Relaxed structures: Cd3HgSe2Te2

In Cd3HgSe2Te2, one Se atom in 8 (next to 3 Cd and 1 Hg) was replaced by P, Cl or Sb. All runs used one cell of 32 atoms, in which the atoms and the lattice relaxed.

Cd3HgSe2Te2 (Pm), relaxed in r2SCANh:
{"group": "Pm", "cell": {"a": 7.767, "b": 4.487, "c": 7.773, "beta": 109.48}, "sites": [["Cd", "1a", 0.0077, 0, 0.0156], ["Cd", "1b", 0.5016, 0.5, 0.0147], ["Cd", "1b", 0.9943, 0.5, 0.4817], ["Hg", "1a", 0.4985, 0, 0.4919], ["Se", "1a", 0.1252, 0, 0.3763], ["Se", "1b", 0.6258, 0.5, 0.3756], ["Te", "1a", 0.6254, 0, 0.8757], ["Te", "1b", 0.1217, 0.5, 0.8686]]}

Cd3HgSe2Te2 (Pm), relaxed in HSE06:
{"group": "Pm", "cell": {"a": 7.787, "b": 4.499, "c": 7.798, "beta": 109.45}, "sites": [["Cd", "1a", 0.5022, 0, 0.0145], ["Cd", "1a", 0.9945, 0, 0.4828], ["Cd", "1b", 0.0073, 0.5, 0.0153], ["Hg", "1b", 0.498, 0.5, 0.4914], ["Se", "1a", 0.6254, 0, 0.3755], ["Se", "1b", 0.1253, 0.5, 0.3761], ["Te", "1a", 0.1222, 0, 0.8694], ["Te", "1b", 0.6252, 0.5, 0.875]]}

P substituting for Se (next to 3 Cd and 1 Hg) in Cd3HgSe2Te2 (Pm), 1 in 8, relaxed in r2SCAN:
32
Lattice="0 -8.9443 0 5.1671 4.4722 7.3686 -10.2915 0 7.3381" pbc="T T T"
Cd 0.05 -4.472 0.161
Cd 0.01 0 0.215
P -0.108 0 2.705
Se -3.834 -6.696 2.762
Se -0.004 -4.472 2.791
Se -3.834 -2.249 2.762
Cd -1.202 -6.806 3.506
Cd -1.202 -2.139 3.506
Hg 2.189 0 3.552
Te -1.257 -6.697 6.38
Te -5.136 -4.472 6.436
Te 2.609 -4.472 6.401
Te -1.257 -2.247 6.38
Te -5.12 0 6.417
Te 2.641 0 6.402
Cd -6.443 -6.718 7.517
Cd -2.53 -4.472 7.497
Cd -6.443 -2.226 7.517
Cd 1.321 -2.223 7.484
Cd -2.511 0 7.475
Cd 1.321 2.223 7.484
Se -2.56 -4.472 10.134
Se -6.432 -2.185 10.142
Se -2.563 0 10.117
Se -6.432 2.185 10.142
Hg -7.668 -4.472 10.886
Hg 0.057 -4.472 10.946
Cd -3.862 -2.234 10.9
Cd -3.862 2.234 10.9
Hg 0.027 0 10.973
Te -3.831 -2.249 13.74
Te -3.831 2.249 13.74

P substituting for Se (next to 3 Cd and 1 Hg) in Cd3HgSe2Te2 (Pm), 1 in 8, relaxed in PBEsol:
32
Lattice="0 -8.8568 0 5.1122 4.4284 7.3003 -10.1865 0 7.2732" pbc="T T T"
Cd 0.042 -4.428 0.159
Cd 0.008 0 0.218
Se -3.792 -6.632 2.74
Se -3.792 -2.225 2.74
P -0.088 0 2.687
Se -0.012 -4.428 2.768
Cd -1.188 -6.745 3.478
Cd -1.188 -2.112 3.478
Hg 2.215 0 3.504
Te -1.247 -6.63 6.318
Te 2.582 -4.428 6.345
Te -1.247 -2.227 6.318
Te 2.606 0 6.336
Te -5.086 -4.428 6.376
Te -5.071 0 6.359
Cd -6.38 -6.651 7.445
Cd -2.509 -4.428 7.43
Cd -6.38 -2.205 7.445
Cd 1.305 -2.2 7.417
Cd -2.487 0 7.405
Cd 1.305 2.2 7.417
Se -2.535 -4.428 10.045
Se -2.535 0 10.025
Se -6.372 -2.166 10.051
Se -6.372 2.166 10.051
Hg -7.611 -4.428 10.798
Hg 0.051 -4.428 10.845
Cd -3.824 -2.21 10.804
Cd -3.824 2.21 10.804
Hg 0.028 0 10.869
Te -3.801 -2.229 13.615
Te -3.801 2.229 13.615

P substituting for Se (next to 3 Cd and 1 Hg) in Cd3HgSe2Te2 (Pm), 1 in 8, relaxed in HSE06:
32
Lattice="0 -8.9442 0 5.15 4.4721 7.3754 -10.3072 0 7.3798" pbc="T T T"
Cd 0.043 -4.472 0.159
Cd 0.018 0 0.231
P -0.093 0 2.726
Se -3.849 -6.701 2.781
Se -0.01 -4.472 2.794
Se -3.849 -2.244 2.781
Cd -1.208 -6.811 3.526
Cd -1.208 -2.133 3.526
Hg 2.232 0 3.534
Te -1.279 -6.697 6.405
Te -5.153 -4.472 6.446
Te 2.594 -4.472 6.414
Te -1.279 -2.247 6.405
Te -5.143 0 6.438
Te 2.613 0 6.407
Cd -6.453 -6.712 7.541
Cd -2.553 -4.472 7.522
Cd -6.453 -2.232 7.541
Cd 1.304 -2.223 7.506
Cd -2.533 0 7.501
Cd 1.304 2.223 7.506
Se -2.582 0 10.147
Se -2.582 -4.472 10.163
Se -6.456 -2.199 10.173
Se -6.456 2.199 10.173
Hg -7.705 -4.472 10.944
Cd -3.884 -2.232 10.942
Cd -3.884 2.232 10.942
Hg 0.025 -4.472 10.973
Hg 0.01 0 10.986
Te -3.869 -2.249 13.784
Te -3.869 2.249 13.784

Cl substituting for Se (next to 3 Cd and 1 Hg) in Cd3HgSe2Te2 (Pm), 1 in 8, relaxed in r2SCAN:
32
Lattice="0 -9.1045 0 5.2935 4.5522 7.3066 -10.5227 0 7.2614" pbc="T T T"
Cd -0.077 -4.552 0.107
Cl -0.449 0 2.661
Se -0.095 -4.552 2.761
Cd -1.519 -6.692 3.544
Hg 2.558 -4.552 3.54
Cd -1.519 -2.412 3.544
Te 2.636 0 6.31
Te -9.195 -6.819 6.42
Te -5.23 -4.552 6.363
Te 2.611 -4.552 6.399
Te -9.195 -2.285 6.42
Te -1.316 -2.246 6.353
Te -5.257 0 6.379
Te -1.316 2.246 6.353
Cd 5.247 -4.552 7.31
Cd 1.322 -2.258 7.349
Cd 1.322 2.258 7.349
Cd -6.539 -6.819 7.38
Cd -2.595 -4.552 7.373
Cd -6.539 -2.285 7.38
Cd -2.65 0 7.43
Se -6.413 -6.691 10.03
Se -2.55 -4.552 10.032
Se -6.413 -2.414 10.03
Se 1.273 -2.256 9.999
Se 1.273 2.256 9.999
Se -2.656 0 10.082
Hg 0.073 -4.552 10.842
Cd -3.828 -2.334 10.85
Hg -0.039 0 10.834
Cd -3.828 2.334 10.85
Hg -6.947 0 10.861

Cl substituting for Se (next to 3 Cd and 1 Hg) in Cd3HgSe2Te2 (Pm), 1 in 8, relaxed in PBEsol:
32
Lattice="0 -9.0052 0 5.2393 4.5026 7.2466 -10.4201 0 7.2053" pbc="T T T"
Cd -0.049 -4.503 0.116
Cl -0.435 0 2.634
Se -0.052 -4.503 2.747
Cd -1.486 -6.621 3.507
Cd -1.486 -2.384 3.507
Te -5.189 -4.503 6.308
Te 2.589 -4.503 6.343
Te -1.308 -2.222 6.297
Te -5.204 0 6.315
Te 2.613 0 6.307
Te -1.308 2.222 6.297
Te -9.105 -6.746 6.353
Te -9.105 -2.259 6.353
Cd -6.479 -6.752 7.312
Cd -2.582 -4.503 7.308
Cd 5.201 -4.503 7.257
Cd -6.479 -2.253 7.312
Cd 1.294 -2.247 7.3
Cd 1.294 2.247 7.3
Cd -2.629 0 7.37
Se -6.369 -6.633 9.942
Se -2.534 -4.503 9.947
Se -6.369 -2.372 9.942
Se 1.263 -2.232 9.926
Se 1.263 2.232 9.926
Se -2.629 0 10.001
Hg -7.855 -4.503 10.729
Hg 0.064 -4.503 10.739
Hg -0.033 0 10.737
Cd -3.806 -2.304 10.751
Hg -6.937 0 10.842
Cd -3.806 2.304 10.751

Cl substituting for Se (next to 3 Cd and 1 Hg) in Cd3HgSe2Te2 (Pm), 1 in 8, relaxed in HSE06:
32
Lattice="0 -9.0984 0 5.2958 4.5492 7.3324 -10.5342 0 7.2919" pbc="T T T"
Cd -0.031 -4.549 0.131
Cl -0.455 0 2.645
Se -0.047 -4.549 2.784
Cd -1.513 -6.671 3.556
Cd -1.513 -2.428 3.556
Te -9.203 -6.817 6.425
Te -5.25 -4.549 6.385
Te 2.613 -4.549 6.415
Te -9.203 -2.281 6.425
Te -1.323 -2.25 6.37
Te -5.26 0 6.385
Te 2.656 0 6.398
Te -1.323 2.25 6.37
Cd 5.255 -4.549 7.322
Cd -6.549 -6.826 7.403
Cd -2.615 -4.549 7.401
Cd -6.549 -2.273 7.403
Cd 1.306 -2.27 7.385
Cd -2.656 0 7.447
Cd 1.306 2.27 7.385
Se 1.274 -2.253 10.04
Se 1.274 2.253 10.04
Se -6.445 -6.726 10.063
Se -2.564 -4.549 10.064
Se -6.445 -2.372 10.063
Se -2.65 0 10.105
Hg -7.915 -4.549 10.866
Hg 0.069 -4.549 10.868
Cd -3.846 -2.324 10.873
Hg -0.034 0 10.874
Cd -3.846 2.324 10.873
Hg -7.033 0 10.999

Sb substituting for Se (next to 3 Cd and 1 Hg) in Cd3HgSe2Te2 (Pm), 1 in 8, spin-polarized, relaxed in r2SCAN:
32
Lattice="0 -8.9869 0 5.2124 4.4935 7.3593 -10.4672 0 7.3894" pbc="T T T"
Cd 0.019 -4.493 0.155
Sb -0.133 0 2.702
Se 0.011 -4.493 2.797
Hg 2.444 0 3.51
Cd -1.388 -6.654 3.603
Cd -1.388 -2.333 3.603
Te 2.58 -4.493 6.411
Te 2.656 0 6.427
Te -1.311 -6.71 6.452
Te -5.219 -4.493 6.475
Te -1.311 -2.277 6.452
Te -5.223 0 6.464
Cd -6.544 -6.742 7.533
Cd -6.544 -2.245 7.533
Cd 1.309 -2.214 7.481
Cd -2.594 0 7.461
Cd 1.309 2.214 7.481
Cd -2.623 -4.493 7.562
Se 1.246 -2.205 10.142
Se -2.665 0 10.114
Se 1.246 2.205 10.142
Se -2.606 -4.493 10.198
Se -6.496 -2.24 10.173
Se -6.496 2.24 10.173
Cd -3.918 -2.252 10.919
Cd -3.918 2.252 10.919
Hg -7.789 -4.493 10.966
Hg 0.038 -4.493 10.988
Hg -0.111 0 11.007
Te -3.901 -2.205 13.762
Te -3.901 2.205 13.762
Cd -5.218 -4.493 14.687

Sb substituting for Se (next to 3 Cd and 1 Hg) in Cd3HgSe2Te2 (Pm), 1 in 8, spin-polarized, relaxed in PBEsol:
32
Lattice="0 -8.9053 0 5.162 4.4526 7.2801 -10.375 0 7.3163" pbc="T T T"
Cd 0.013 -4.453 0.151
Sb -0.111 0 2.692
Se 0.008 -4.453 2.77
Cd -1.379 -6.598 3.559
Cd -1.379 -2.307 3.559
Te -1.303 -6.646 6.38
Te -5.181 -4.453 6.406
Te 2.558 -4.453 6.351
Te -1.303 -2.259 6.38
Te -5.179 0 6.397
Te 2.623 0 6.353
Cd 1.291 -2.198 7.402
Cd -2.575 0 7.381
Cd 1.291 2.198 7.402
Cd -6.485 -6.682 7.456
Cd -2.613 -4.453 7.48
Cd -6.485 -2.223 7.456
Se 1.231 -2.187 10.038
Se -2.643 0 10.012
Se 1.231 2.187 10.038
Se -2.586 -4.453 10.095
Se -6.446 -2.223 10.076
Se -6.446 2.223 10.076
Cd -3.888 -2.23 10.806
Hg -7.903 0 10.791
Cd -3.888 2.23 10.806
Hg -7.744 -4.453 10.852
Hg 0.024 -4.453 10.862
Hg -0.106 0 10.878
Te -3.874 -2.185 13.624
Te -3.874 2.185 13.624
Cd -5.176 -4.453 14.543

Sb substituting for Se (next to 3 Cd and 1 Hg) in Cd3HgSe2Te2 (Pm), 1 in 8, spin-polarized, relaxed in HSE06:
32
Lattice="0 -8.9939 0 5.2245 4.4969 7.3632 -10.4824 0 7.387" pbc="T T T"
Cd 0.016 -4.497 0.151
Sb -0.089 0 2.72
Se 0.014 -4.497 2.798
Hg 2.498 0 3.531
Cd -1.397 -6.662 3.595
Cd -1.397 -2.331 3.595
Te -1.313 -6.722 6.446
Te 2.587 -4.497 6.42
Te -1.313 -2.272 6.446
Te 2.659 0 6.435
Te -5.226 -4.497 6.463
Te -5.23 0 6.461
Cd -6.545 -6.744 7.527
Cd -2.626 -4.497 7.543
Cd -6.545 -2.25 7.527
Cd 1.304 -2.218 7.481
Cd -2.603 0 7.466
Cd 1.304 2.218 7.481
Se 1.242 -2.216 10.146
Se -2.657 0 10.125
Se 1.242 2.216 10.146
Se -2.611 -4.497 10.187
Se -6.507 -2.251 10.174
Se -6.507 2.251 10.174
Cd -3.922 -2.251 10.929
Cd -3.922 2.251 10.929
Hg -7.804 -4.497 10.974
Hg 0.015 -4.497 10.994
Hg -0.09 0 10.999
Te -3.901 -2.208 13.776
Te -3.901 2.208 13.776
Cd -5.226 -4.497 14.675
